Relaxed structures from a DFT study of Ge on W's site in WSe2 (P63/mmc)

They can include metastable forms and reference structures, such as a clean host or a free molecule. Learned potentials proposed many of the starting structures, and made any amorphous part.

A periodic cell (GeSe36W17), relaxed in r2SCAN+rVV10:
54
Lattice="9.9001 0 0 4.95 8.5737 0 0 0 13.1509" pbc="T T T"
Se 1.815 0.799 1.494
Se 9.85 4.036 1.499
Se 8.314 6.708 1.508
Se 5.016 0.949 1.623
Se 3.342 3.837 1.591
Se 11.578 6.732 1.627
Se 6.626 3.768 1.679
Se 4.922 6.709 1.678
Se 8.362 1.016 1.944
Ge 10.415 2.203 3.019
W 3.369 1.919 3.241
W 11.593 4.813 3.241
W 4.974 4.775 3.303
W 8.189 4.939 3.264
W 6.718 7.476 3.26
W 9.873 7.609 3.303
W 6.513 1.873 3.406
W 13.129 7.56 3.409
Se 1.624 0.874 4.827
Se 9.818 3.825 4.828
Se 3.289 3.806 4.926
Se 4.859 0.933 5.013
Se 6.626 3.828 4.971
Se 11.484 6.599 5.01
Se 4.977 6.678 4.971
Se 8.279 6.69 5.045
Se 8.093 0.859 5.106
Se 3.299 1.908 8.2
Se 6.601 1.908 8.197
Se 9.904 1.907 8.196
Se 4.952 4.764 8.198
Se 8.255 4.762 8.201
Se 11.551 4.76 8.199
Se 6.601 7.625 8.202
Se 9.903 7.625 8.203
Se 13.202 7.62 8.197
W 1.656 0.96 9.865
W 4.957 0.963 9.861
W 8.257 0.958 9.856
W 3.308 3.816 9.861
W 6.605 3.814 9.862
W 9.908 3.814 9.864
W 4.955 6.673 9.862
W 8.256 6.674 9.861
W 11.56 6.673 9.86
Se 3.305 1.908 11.524
Se 6.607 1.904 11.525
Se 9.899 1.904 11.527
Se 4.954 4.765 11.526
Se 8.249 4.762 11.519
Se 11.556 4.765 11.523
Se 6.6 7.62 11.52
Se 9.906 7.623 11.519
Se 13.202 7.627 11.524

A periodic cell (GeSe36W17, atomic moments summing to 1.7 μB), relaxed in r2SCAN+rVV10:
54
Lattice="9.9001 0 0 4.95 8.5737 0 0 0 13.1509" pbc="T T T"
Se 4.964 0.929 1.549
Se 3.269 3.795 1.65
Se 6.611 3.814 1.639
Se 4.956 6.671 1.637
Se 8.289 6.697 1.562
Se 11.533 6.701 1.553
Se 1.718 0.895 1.662
Se 8.201 0.924 1.672
Se 9.886 3.91 1.66
W 3.418 1.85 3.285
W 6.485 1.877 3.284
Ge 9.945 1.946 3.288
W 4.939 4.753 3.284
W 8.211 4.882 3.284
W 11.563 4.894 3.284
W 6.676 7.528 3.284
W 13.125 7.534 3.284
W 9.911 7.632 3.284
Se 1.721 0.893 4.909
Se 8.201 0.922 4.897
Se 3.27 3.796 4.918
Se 6.611 3.814 4.928
Se 9.886 3.909 4.91
Se 4.956 6.67 4.931
Se 4.965 0.928 5.019
Se 8.289 6.697 5.007
Se 11.534 6.7 5.015
Se 3.297 1.903 8.198
Se 6.6 1.902 8.198
Se 9.898 1.903 8.198
Se 4.947 4.76 8.199
Se 8.248 4.76 8.199
Se 11.547 4.76 8.198
Se 6.596 7.62 8.2
Se 9.899 7.621 8.204
Se 13.199 7.621 8.198
W 1.654 0.957 9.859
W 4.955 0.961 9.86
W 8.255 0.957 9.859
W 3.303 3.813 9.859
W 6.604 3.813 9.859
W 9.904 3.814 9.859
W 4.953 6.672 9.86
W 8.252 6.671 9.86
W 11.558 6.671 9.859
Se 3.295 1.903 11.522
Se 6.6 1.903 11.522
Se 9.898 1.903 11.521
Se 4.946 4.76 11.52
Se 8.247 4.76 11.519
Se 11.547 4.761 11.52
Se 6.596 7.621 11.521
Se 9.899 7.619 11.515
Se 13.198 7.622 11.521

A periodic cell (GeSe36W17, charge +2), relaxed in r2SCAN+rVV10:
54
Lattice="9.9001 0 0 4.95 8.5737 0 0 0 13.1509" pbc="T T T"
Se 4.965 0.923 1.535
Se 8.292 6.693 1.513
Se 11.524 6.697 1.53
Se 1.726 0.884 1.649
Se 3.263 3.788 1.647
Se 6.616 3.8 1.635
Se 4.95 6.68 1.626
Se 8.196 0.914 1.655
Se 9.882 3.918 1.653
W 3.441 1.84 3.276
W 6.473 1.86 3.29
Ge 9.924 1.929 3.266
W 4.948 4.76 3.279
W 8.181 4.925 3.279
W 11.572 4.923 3.279
W 6.7 7.479 3.275
W 13.103 7.524 3.272
W 9.906 7.625 3.278
Se 1.722 0.885 4.895
Se 8.196 0.918 4.903
Se 3.261 3.789 4.909
Se 6.617 3.801 4.928
Se 9.884 3.91 4.898
Se 4.95 6.681 4.927
Se 4.956 0.917 5.026
Se 8.289 6.696 5.042
Se 11.528 6.697 5.026
Se 3.298 1.904 8.184
Se 6.601 1.903 8.183
Se 9.898 1.903 8.183
Se 4.948 4.76 8.183
Se 8.249 4.76 8.184
Se 11.548 4.759 8.184
Se 6.595 7.62 8.186
Se 9.897 7.619 8.195
Se 13.202 7.621 8.184
W 1.652 0.957 9.845
W 4.957 0.962 9.844
W 8.254 0.955 9.844
W 3.302 3.812 9.844
W 6.603 3.815 9.842
W 9.904 3.812 9.844
W 4.955 6.67 9.846
W 8.246 6.666 9.845
W 11.561 6.671 9.845
Se 3.297 1.904 11.505
Se 6.603 1.905 11.505
Se 9.898 1.903 11.507
Se 4.948 4.761 11.505
Se 8.247 4.758 11.504
Se 11.55 4.76 11.504
Se 6.598 7.62 11.505
Se 9.899 7.618 11.494
Se 13.2 7.621 11.506

A periodic cell (GeSe36W17, charge -2), relaxed in r2SCAN+rVV10:
54
Lattice="9.9001 0 0 4.95 8.5737 0 0 0 13.1509" pbc="T T T"
Se 4.969 0.944 1.558
Se 3.29 3.808 1.643
Se 6.615 3.825 1.646
Se 4.967 6.668 1.647
Se 8.297 6.699 1.595
Se 11.549 6.697 1.568
Se 1.718 0.902 1.669
Se 8.221 0.936 1.705
Se 9.892 3.903 1.666
W 3.41 1.872 3.29
W 6.492 1.889 3.292
Ge 9.982 1.953 3.296
W 4.948 4.758 3.29
W 8.243 4.864 3.287
W 11.571 4.872 3.289
W 13.141 7.535 3.294
W 6.677 7.557 3.289
W 9.919 7.637 3.29
Se 1.724 0.898 4.909
Se 8.225 0.934 4.884
Se 3.29 3.809 4.936
Se 6.618 3.827 4.931
Se 9.892 3.898 4.908
Se 4.971 6.665 4.937
Se 4.966 0.942 5.022
Se 8.295 6.699 4.982
Se 11.546 6.694 5.014
Se 3.309 1.91 8.193
Se 6.613 1.908 8.191
Se 9.91 1.912 8.195
Se 4.96 4.767 8.194
Se 8.262 4.767 8.195
Se 11.558 4.767 8.194
Se 6.609 7.626 8.195
Se 9.912 7.628 8.198
Se 13.21 7.629 8.191
W 1.667 0.962 9.858
W 4.967 0.969 9.859
W 8.266 0.963 9.859
W 3.314 3.82 9.859
W 6.616 3.818 9.859
W 9.916 3.823 9.861
W 4.964 6.68 9.859
W 8.264 6.679 9.86
W 11.57 6.678 9.859
Se 3.308 1.91 11.526
Se 6.613 1.909 11.528
Se 9.91 1.91 11.524
Se 4.96 4.769 11.525
Se 8.258 4.768 11.524
Se 11.56 4.769 11.525
Se 6.609 7.629 11.525
Se 9.913 7.628 11.521
Se 13.21 7.631 11.526

A periodic cell (GeSe36W17, charge -2, atomic moments summing to 1.6 μB), relaxed in r2SCAN+rVV10:
54
Lattice="9.9001 0 0 4.95 8.5737 0 0 0 13.1509" pbc="T T T"
Se 1.726 0.896 1.629
Se 4.954 0.939 1.567
Se 8.154 0.895 1.613
Se 3.29 3.809 1.635
Se 6.619 3.818 1.642
Se 9.891 3.91 1.632
Se 4.962 6.685 1.647
Se 8.287 6.692 1.597
Se 11.535 6.686 1.567
W 3.386 1.886 3.284
W 6.491 1.886 3.282
Ge 9.904 1.917 3.286
W 4.944 4.761 3.284
W 8.255 4.848 3.283
W 11.571 4.851 3.284
W 13.122 7.535 3.285
W 6.679 7.58 3.285
W 9.918 7.633 3.284
Se 1.73 0.894 4.939
Se 3.29 3.809 4.933
Se 6.62 3.817 4.923
Se 9.892 3.907 4.938
Se 4.963 6.683 4.924
Se 4.956 0.938 5
Se 8.154 0.895 4.955
Se 8.287 6.691 4.971
Se 11.535 6.684 5.002
Se 3.298 1.903 8.195
Se 6.601 1.901 8.192
Se 9.898 1.905 8.195
Se 4.949 4.763 8.193
Se 8.249 4.761 8.196
Se 11.547 4.76 8.194
Se 6.595 7.618 8.195
Se 9.899 7.622 8.2
Se 13.2 7.624 8.192
W 1.654 0.956 9.858
W 4.956 0.962 9.861
W 8.254 0.957 9.86
W 3.305 3.814 9.86
W 6.603 3.811 9.858
W 9.904 3.816 9.861
W 4.952 6.672 9.861
W 8.252 6.672 9.86
W 11.56 6.672 9.858
Se 3.295 1.903 11.526
Se 6.603 1.902 11.528
Se 9.899 1.903 11.525
Se 4.951 4.76 11.526
Se 8.245 4.76 11.524
Se 11.549 4.762 11.524
Se 6.597 7.621 11.525
Se 9.9 7.62 11.52
Se 13.199 7.623 11.527

A periodic cell (GeSe36W17, charge -4), relaxed in r2SCAN+rVV10:
54
Lattice="9.9001 0 0 4.95 8.5737 0 0 0 13.1509" pbc="T T T"
Se 4.981 0.945 1.549
Se 1.732 0.927 1.644
Se 8.146 0.888 1.576
Se 3.285 3.805 1.649
Se 6.628 3.826 1.644
Se 9.924 3.912 1.642
Se 8.294 6.698 1.603
Se 11.557 6.714 1.564
Se 4.973 6.677 1.65
W 3.421 1.847 3.284
W 6.511 1.886 3.28
Ge 9.817 1.876 3.313
W 4.947 4.754 3.286
W 8.269 4.846 3.284
W 11.556 4.89 3.283
W 6.675 7.588 3.286
W 13.148 7.553 3.291
W 9.936 7.652 3.285
Se 1.751 0.92 4.933
Se 3.286 3.801 4.919
Se 6.63 3.822 4.921
Se 9.925 3.917 4.941
Se 4.976 6.673 4.928
Se 4.988 0.944 5.018
Se 8.141 0.884 5.001
Se 8.294 6.699 4.969
Se 11.555 6.702 5.007
Se 3.311 1.915 8.194
Se 6.619 1.907 8.18
Se 9.917 1.914 8.201
Se 4.968 4.776 8.182
Se 8.253 4.775 8.198
Se 11.558 4.764 8.19
Se 6.601 7.61 8.183
Se 9.923 7.636 8.203
Se 13.215 7.64 8.187
W 1.676 0.942 9.86
W 4.976 0.985 9.863
W 8.265 0.968 9.863
W 3.321 3.829 9.863
W 6.609 3.805 9.857
W 9.917 3.832 9.867
W 4.964 6.676 9.867
W 8.258 6.692 9.864
W 11.585 6.669 9.859
Se 3.308 1.915 11.531
Se 6.625 1.906 11.543
Se 9.921 1.907 11.525
Se 4.975 4.768 11.543
Se 8.242 4.775 11.528
Se 11.563 4.771 11.535
Se 6.604 7.621 11.542
Se 9.925 7.636 11.522
Se 13.213 7.635 11.537

A periodic cell (GeSe36W17, charge -3, atomic moments summing to 0.8 μB), relaxed in r2SCAN+rVV10:
54
Lattice="9.9001 0 0 4.95 8.5737 0 0 0 13.1509" pbc="T T T"
Se 4.965 0.942 1.538
Se 1.724 0.896 1.634
Se 8.2 0.924 1.649
Se 3.274 3.8 1.635
Se 6.609 3.823 1.632
Se 9.894 3.918 1.632
Se 4.962 6.666 1.636
Se 8.286 6.696 1.588
Se 11.542 6.699 1.553
W 3.405 1.855 3.275
W 6.496 1.886 3.27
Ge 9.966 1.956 3.292
W 4.935 4.751 3.277
W 8.244 4.852 3.274
W 11.553 4.875 3.276
W 13.137 7.544 3.276
W 6.667 7.566 3.276
W 9.921 7.644 3.274
Se 1.74 0.889 4.927
Se 8.193 0.915 4.909
Se 3.274 3.798 4.917
Se 6.613 3.819 4.912
Se 9.891 3.921 4.93
Se 4.96 6.666 4.918
Se 4.973 0.941 5.005
Se 8.289 6.696 4.961
Se 11.544 6.7 4.996
Se 3.31 1.91 8.19
Se 6.615 1.906 8.185
Se 9.911 1.913 8.191
Se 4.963 4.771 8.185
Se 8.258 4.77 8.194
Se 11.557 4.768 8.192
Se 6.604 7.619 8.189
Se 9.914 7.631 8.195
Se 13.212 7.635 8.185
W 1.668 0.958 9.855
W 4.969 0.971 9.859
W 8.267 0.966 9.858
W 3.319 3.822 9.858
W 6.612 3.812 9.855
W 9.915 3.823 9.861
W 4.96 6.676 9.86
W 8.263 6.685 9.859
W 11.575 6.68 9.857
Se 3.307 1.91 11.526
Se 6.617 1.907 11.533
Se 9.914 1.909 11.525
Se 4.966 4.767 11.531
Se 8.252 4.77 11.522
Se 11.561 4.77 11.524
Se 6.604 7.627 11.527
Se 9.916 7.631 11.521
Se 13.212 7.634 11.529

A periodic cell (GeSe36W17, charge -1, atomic moments summing to 0.9 μB), relaxed in r2SCAN+rVV10:
54
Lattice="9.9001 0 0 4.95 8.5737 0 0 0 13.1509" pbc="T T T"
Se 1.8 0.812 1.504
Se 9.852 4.016 1.508
Se 8.306 6.705 1.549
Se 5.018 0.949 1.611
Se 3.317 3.822 1.598
Se 11.58 6.734 1.619
Se 6.61 3.779 1.672
Se 4.923 6.69 1.672
Se 8.386 1.032 1.959
Ge 10.411 2.2 3.067
W 3.372 1.896 3.248
W 11.573 4.824 3.248
W 4.953 4.762 3.297
W 8.21 4.893 3.262
W 6.688 7.517 3.261
W 9.892 7.621 3.301
W 6.518 1.881 3.389
W 13.141 7.563 3.393
Se 1.633 0.874 4.847
Se 9.822 3.831 4.849
Se 3.276 3.799 4.926
Se 4.886 0.937 5.016
Se 6.613 3.834 4.958
Se 11.501 6.62 5.01
Se 4.975 6.663 4.961
Se 8.277 6.688 5.003
Se 8.111 0.869 5.105
Se 3.299 1.907 8.196
Se 6.602 1.907 8.192
Se 9.904 1.907 8.194
Se 4.952 4.764 8.195
Se 8.254 4.763 8.198
Se 11.55 4.761 8.196
Se 6.601 7.624 8.199
Se 9.903 7.624 8.2
Se 13.203 7.622 8.192
W 1.656 0.959 9.863
W 4.958 0.963 9.859
W 8.256 0.958 9.854
W 3.307 3.816 9.859
W 6.605 3.813 9.86
W 9.907 3.814 9.863
W 4.954 6.673 9.86
W 8.256 6.673 9.861
W 11.561 6.674 9.858
Se 3.304 1.908 11.523
Se 6.607 1.903 11.526
Se 9.899 1.904 11.526
Se 4.954 4.764 11.525
Se 8.249 4.763 11.52
Se 11.555 4.766 11.522
Se 6.6 7.621 11.521
Se 9.906 7.623 11.519
Se 13.202 7.628 11.524

A periodic cell (GeSe36W17, charge +1, atomic moments summing to 0.8 μB), relaxed in r2SCAN+rVV10:
54
Lattice="9.9001 0 0 4.95 8.5737 0 0 0 13.1509" pbc="T T T"
Se 8.299 6.69 1.524
Se 4.959 0.93 1.566
Se 3.28 3.804 1.647
Se 6.61 3.813 1.633
Se 4.956 6.697 1.629
Se 11.525 6.692 1.551
Se 1.73 0.877 1.659
Se 8.194 0.914 1.665
Se 9.878 3.909 1.662
W 3.41 1.872 3.285
W 6.495 1.887 3.286
Ge 9.948 1.939 3.291
W 4.951 4.781 3.284
W 8.185 4.909 3.285
W 11.568 4.892 3.284
W 6.708 7.481 3.281
W 13.111 7.53 3.281
W 9.899 7.618 3.284
Se 1.734 0.873 4.912
Se 8.192 0.914 4.906
Se 3.28 3.806 4.921
Se 6.609 3.813 4.937
Se 9.879 3.91 4.909
Se 4.956 6.697 4.936
Se 4.959 0.928 5.003
Se 8.297 6.69 5.043
Se 11.527 6.692 5.016
Se 3.297 1.903 8.199
Se 6.599 1.902 8.199
Se 9.898 1.903 8.199
Se 4.946 4.76 8.2
Se 8.248 4.759 8.199
Se 11.547 4.759 8.198
Se 6.595 7.62 8.202
Se 9.898 7.621 8.207
Se 13.199 7.621 8.2
W 1.654 0.958 9.86
W 4.954 0.962 9.86
W 8.255 0.958 9.86
W 3.303 3.814 9.859
W 6.604 3.814 9.858
W 9.904 3.813 9.859
W 4.954 6.672 9.86
W 8.251 6.671 9.859
W 11.559 6.67 9.86
Se 3.296 1.904 11.521
Se 6.6 1.904 11.52
Se 9.898 1.903 11.521
Se 4.946 4.761 11.519
Se 8.247 4.758 11.517
Se 11.547 4.76 11.519
Se 6.597 7.621 11.519
Se 9.899 7.619 11.512
Se 13.198 7.621 11.52

A periodic cell (GeSe36W17, charge +1, atomic moments summing to 2.5 μB), relaxed in r2SCAN+rVV10:
54
Lattice="9.9001 0 0 4.95 8.5737 0 0 0 13.1509" pbc="T T T"
Se 1.805 0.83 1.55
Se 5.032 0.943 1.596
Se 3.296 3.807 1.642
Se 9.875 4.009 1.552
Se 8.314 6.709 1.565
Se 11.578 6.749 1.599
Se 6.605 3.789 1.682
Se 4.934 6.673 1.678
Se 8.342 1.004 1.938
Ge 10.303 2.139 3.091
W 3.416 1.861 3.278
W 4.938 4.752 3.317
W 8.211 4.882 3.28
W 11.572 4.885 3.276
W 6.68 7.524 3.278
W 9.918 7.638 3.315
W 6.493 1.886 3.4
W 13.135 7.535 3.396
Se 1.64 0.887 4.864
Se 3.258 3.79 4.934
Se 9.842 3.836 4.865
Se 6.611 3.842 4.978
Se 4.979 6.657 4.978
Se 8.279 6.689 5.014
Se 4.901 0.926 5.065
Se 8.135 0.889 5.057
Se 11.502 6.649 5.056
Se 3.301 1.907 8.184
Se 6.609 1.905 8.183
Se 9.904 1.908 8.185
Se 4.951 4.763 8.183
Se 8.257 4.763 8.187
Se 11.553 4.762 8.184
Se 6.602 7.625 8.187
Se 9.904 7.623 8.191
Se 13.206 7.629 8.183
W 1.657 0.962 9.847
W 4.962 0.963 9.841
W 8.259 0.96 9.843
W 3.308 3.816 9.842
W 6.609 3.815 9.841
W 9.911 3.816 9.847
W 4.958 6.676 9.842
W 8.257 6.675 9.843
W 11.564 6.676 9.841
Se 3.307 1.908 11.504
Se 6.607 1.908 11.507
Se 9.903 1.907 11.51
Se 4.954 4.764 11.504
Se 8.249 4.764 11.502
Se 11.558 4.768 11.504
Se 6.602 7.622 11.503
Se 9.908 7.624 11.499
Se 13.205 7.627 11.507

A periodic cell (GeSe36W17, charge +2), relaxed in r2SCAN+rVV10:
54
Lattice="9.9001 0 0 4.95 8.5737 0 0 0 13.1509" pbc="T T T"
Se 4.998 0.958 1.544
Se 8.319 6.726 1.507
Se 11.555 6.736 1.536
Se 1.778 0.899 1.602
Se 3.291 3.822 1.647
Se 6.637 3.824 1.644
Se 9.909 3.983 1.604
Se 4.966 6.71 1.633
Se 8.208 0.934 1.658
Ge 9.965 1.97 3.099
W 3.461 1.877 3.274
W 6.499 1.889 3.313
W 4.97 4.791 3.287
W 8.207 4.954 3.268
W 11.594 4.952 3.277
W 6.721 7.51 3.264
W 13.126 7.551 3.296
W 9.928 7.655 3.279
Se 1.71 0.933 4.846
Se 8.224 0.949 4.905
Se 3.281 3.818 4.912
Se 6.645 3.838 4.933
Se 9.906 3.906 4.852
Se 4.981 6.712 4.934
Se 4.965 0.945 5.029
Se 8.307 6.723 5.036
Se 11.541 6.718 5.031
Se 3.287 1.894 8.175
Se 6.593 1.893 8.173
Se 9.89 1.895 8.175
Se 8.242 4.749 8.174
Se 11.537 4.749 8.175
Se 4.939 4.751 8.174
Se 6.587 7.613 8.176
Se 9.889 7.611 8.185
Se 13.193 7.612 8.175
W 1.641 0.949 9.839
W 8.245 0.945 9.835
W 4.949 0.954 9.834
W 3.293 3.802 9.835
W 6.593 3.805 9.833
W 9.896 3.804 9.838
W 4.947 6.661 9.837
W 8.238 6.657 9.834
W 11.55 6.662 9.835
Se 3.29 1.895 11.496
Se 6.593 1.896 11.496
Se 9.887 1.894 11.501
Se 8.236 4.75 11.495
Se 4.939 4.751 11.496
Se 11.542 4.752 11.495
Se 6.589 7.608 11.496
Se 9.889 7.61 11.485
Se 13.191 7.611 11.496

A periodic cell (GeSe36W17, charge +1, atomic moments summing to 0.8 μB), relaxed in r2SCAN+rVV10:
54
Lattice="9.9001 0 0 4.95 8.5737 0 0 0 13.1509" pbc="T T T"
Se 8.083 0.862 1.528
Se 11.441 6.617 1.549
Se 8.233 6.673 1.528
Se 4.846 0.906 1.55
Se 6.575 3.81 1.614
Se 4.929 6.662 1.611
Se 3.222 3.778 1.661
Se 1.6 0.869 1.752
Se 9.792 3.825 1.752
W 6.452 1.857 3.197
W 13.073 7.53 3.189
W 3.361 1.863 3.325
W 4.91 4.751 3.274
W 8.133 4.922 3.317
W 11.534 4.854 3.324
W 6.67 7.455 3.317
W 9.837 7.597 3.281
Ge 10.161 2.067 3.524
Se 8.235 0.956 4.742
Se 6.569 3.762 4.909
Se 4.88 6.683 4.907
Se 1.752 0.811 5.038
Se 4.964 0.921 4.984
Se 3.261 3.802 4.959
Se 9.822 3.986 5.035
Se 11.522 6.719 4.981
Se 8.262 6.685 5.083
Se 3.306 1.898 8.211
Se 6.607 1.895 8.211
Se 9.902 1.896 8.209
Se 4.954 4.755 8.21
Se 8.252 4.754 8.215
Se 11.556 4.756 8.211
Se 6.601 7.611 8.217
Se 9.907 7.616 8.219
Se 13.205 7.618 8.212
W 1.658 0.95 9.87
W 4.959 0.954 9.873
W 8.26 0.95 9.878
W 3.309 3.807 9.872
W 6.607 3.806 9.873
W 9.909 3.805 9.87
W 4.955 6.664 9.873
W 8.258 6.665 9.874
W 11.564 6.663 9.874
Se 3.3 1.898 11.534
Se 6.603 1.899 11.536
Se 9.906 1.898 11.537
Se 4.952 4.754 11.534
Se 8.256 4.752 11.532
Se 11.554 4.752 11.534
Se 6.602 7.617 11.533
Se 9.907 7.614 11.528
Se 13.205 7.612 11.537

A periodic cell (GeSe36W17), relaxed in r2SCAN+rVV10:
54
Lattice="9.9001 0 0 4.95 8.5737 0 0 0 13.1509" pbc="T T T"
Se 8.286 6.683 1.487
Se 1.715 0.858 1.613
Se 4.931 0.926 1.563
Se 3.312 3.814 1.599
Se 6.619 3.785 1.615
Se 9.856 3.904 1.612
Se 4.941 6.692 1.619
Se 11.519 6.658 1.562
Se 8.197 0.912 1.672
Ge 10.072 1.997 3.219
W 3.367 1.909 3.255
W 6.485 1.864 3.273
W 4.972 4.769 3.262
W 11.588 4.811 3.255
W 8.187 4.926 3.256
W 6.719 7.47 3.257
W 13.104 7.531 3.274
W 9.863 7.592 3.261
Se 1.694 0.865 4.875
Se 8.18 0.902 4.886
Se 3.307 3.811 4.916
Se 6.621 3.79 4.912
Se 9.854 3.874 4.871
Se 4.947 6.687 4.911
Se 4.915 0.924 4.963
Se 11.509 6.644 4.965
Se 8.283 6.68 5.03
Se 3.298 1.902 8.17
Se 6.601 1.9 8.168
Se 9.899 1.901 8.168
Se 4.95 4.759 8.17
Se 8.251 4.757 8.172
Se 11.549 4.757 8.169
Se 6.597 7.619 8.173
Se 9.901 7.62 8.177
Se 13.199 7.619 8.168
W 1.653 0.955 9.834
W 4.954 0.958 9.833
W 8.254 0.953 9.832
W 3.303 3.811 9.833
W 6.604 3.809 9.833
W 9.905 3.81 9.834
W 4.952 6.669 9.833
W 8.252 6.668 9.833
W 11.558 6.667 9.833
Se 3.298 1.903 11.497
Se 6.601 1.9 11.497
Se 9.899 1.901 11.498
Se 4.95 4.759 11.496
Se 8.249 4.757 11.493
Se 11.55 4.758 11.496
Se 6.598 7.619 11.494
Se 9.902 7.618 11.49
Se 13.199 7.619 11.497

A periodic cell (GeSe36W17), relaxed in r2SCAN+rVV10:
54
Lattice="9.9001 0 0 4.95 8.5737 0 0 0 13.1509" pbc="T T T"
Se 8.304 6.669 1.544
Se 11.52 6.666 1.546
Se 4.946 0.94 1.599
Se 3.302 3.828 1.626
Se 6.598 3.83 1.624
Se 4.96 6.725 1.646
Se 1.721 0.883 1.66
Se 8.183 0.907 1.669
Se 9.882 3.863 1.674
W 3.375 1.933 3.284
W 6.504 1.922 3.284
Ge 9.951 1.927 3.291
W 4.951 4.796 3.284
W 8.206 4.869 3.284
W 11.584 4.861 3.284
W 6.742 7.518 3.284
W 13.078 7.523 3.282
W 9.907 7.588 3.283
Se 1.727 0.879 4.912
Se 8.181 0.905 4.9
Se 3.301 3.828 4.942
Se 6.598 3.829 4.943
Se 9.883 3.865 4.898
Se 4.96 6.725 4.922
Se 4.947 0.94 4.967
Se 8.305 6.67 5.022
Se 11.521 6.666 5.02
Se 3.297 1.905 8.196
Se 6.599 1.904 8.195
Se 9.898 1.903 8.195
Se 4.948 4.763 8.197
Se 8.249 4.76 8.197
Se 11.547 4.76 8.196
Se 6.598 7.62 8.199
Se 9.899 7.623 8.203
Se 13.198 7.621 8.197
W 1.653 0.957 9.86
W 4.953 0.961 9.86
W 8.252 0.957 9.86
W 3.301 3.813 9.86
W 6.602 3.813 9.859
W 9.903 3.811 9.859
W 4.952 6.673 9.86
W 8.251 6.67 9.86
W 11.556 6.67 9.86
Se 3.297 1.905 11.524
Se 6.6 1.904 11.524
Se 9.898 1.903 11.524
Se 4.947 4.763 11.522
Se 8.248 4.759 11.521
Se 11.547 4.76 11.522
Se 6.598 7.621 11.522
Se 9.9 7.621 11.517
Se 13.198 7.622 11.523

A periodic cell (GeSe36W17, charge -1, atomic moments summing to 0.9 μB), relaxed in r2SCAN+rVV10:
54
Lattice="9.9001 0 0 4.95 8.5737 0 0 0 13.1509" pbc="T T T"
Se 4.955 0.936 1.584
Se 3.289 3.816 1.632
Se 6.596 3.829 1.629
Se 4.959 6.697 1.65
Se 8.296 6.677 1.569
Se 11.529 6.675 1.555
Se 1.722 0.891 1.659
Se 8.197 0.921 1.68
Se 9.881 3.882 1.666
W 3.383 1.901 3.284
W 6.501 1.91 3.284
Ge 9.964 1.946 3.289
W 4.941 4.771 3.284
W 8.212 4.855 3.284
W 11.571 4.86 3.284
W 6.709 7.543 3.284
W 13.099 7.535 3.284
W 9.909 7.599 3.284
Se 1.728 0.887 4.913
Se 8.197 0.919 4.888
Se 3.289 3.817 4.936
Se 6.596 3.828 4.938
Se 9.882 3.882 4.905
Se 4.959 6.696 4.92
Se 4.955 0.936 4.984
Se 8.296 6.677 4.998
Se 11.529 6.676 5.013
Se 3.297 1.903 8.196
Se 6.599 1.902 8.195
Se 9.897 1.903 8.196
Se 4.947 4.761 8.197
Se 8.248 4.759 8.197
Se 11.546 4.759 8.196
Se 6.596 7.619 8.198
Se 9.899 7.621 8.202
Se 13.197 7.622 8.195
W 1.654 0.956 9.859
W 4.954 0.961 9.86
W 8.253 0.957 9.859
W 3.302 3.813 9.859
W 6.603 3.813 9.859
W 9.903 3.814 9.86
W 4.953 6.673 9.86
W 8.252 6.671 9.86
W 11.557 6.671 9.859
Se 3.295 1.903 11.524
Se 6.6 1.902 11.524
Se 9.897 1.902 11.522
Se 4.946 4.761 11.522
Se 8.247 4.759 11.521
Se 11.546 4.76 11.522
Se 6.597 7.621 11.522
Se 9.899 7.62 11.518
Se 13.197 7.623 11.524

A periodic cell (GeSe36W17, charge -1, atomic moments summing to 0.9 μB), relaxed in r2SCAN+rVV10:
54
Lattice="9.9001 0 0 4.95 8.5737 0 0 0 13.1509" pbc="T T T"
Se 1.779 0.816 1.526
Se 9.864 3.985 1.525
Se 8.299 6.694 1.538
Se 4.998 0.933 1.595
Se 3.311 3.803 1.597
Se 11.569 6.708 1.603
Se 6.613 3.766 1.662
Se 4.927 6.67 1.655
Se 8.344 0.991 1.896
Ge 10.321 2.149 3.097
W 3.371 1.884 3.248
W 11.578 4.812 3.247
W 4.953 4.749 3.285
W 8.217 4.887 3.255
W 6.683 7.505 3.255
W 9.887 7.609 3.29
W 6.508 1.858 3.366
W 13.138 7.541 3.365
Se 1.64 0.86 4.846
Se 9.831 3.838 4.85
Se 3.282 3.786 4.923
Se 6.619 3.815 4.94
Se 4.971 6.648 4.947
Se 4.891 0.921 5.007
Se 11.506 6.618 4.999
Se 8.275 6.677 4.995
Se 8.131 0.868 5.055
Se 3.295 1.909 8.185
Se 6.599 1.909 8.181
Se 9.899 1.909 8.183
Se 4.949 4.766 8.185
Se 8.25 4.765 8.188
Se 11.547 4.763 8.185
Se 6.597 7.625 8.188
Se 9.899 7.626 8.19
Se 13.199 7.625 8.181
W 4.954 0.965 9.848
W 8.252 0.96 9.844
W 3.303 3.817 9.849
W 11.557 6.676 9.848
W 1.652 0.961 9.851
W 6.602 3.815 9.85
W 9.903 3.817 9.852
W 4.95 6.676 9.85
W 8.252 6.676 9.851
Se 3.299 1.909 11.513
Se 6.603 1.905 11.515
Se 9.896 1.907 11.515
Se 4.949 4.766 11.514
Se 8.246 4.765 11.511
Se 11.551 4.768 11.511
Se 6.596 7.624 11.512
Se 9.902 7.626 11.508
Se 13.198 7.629 11.515
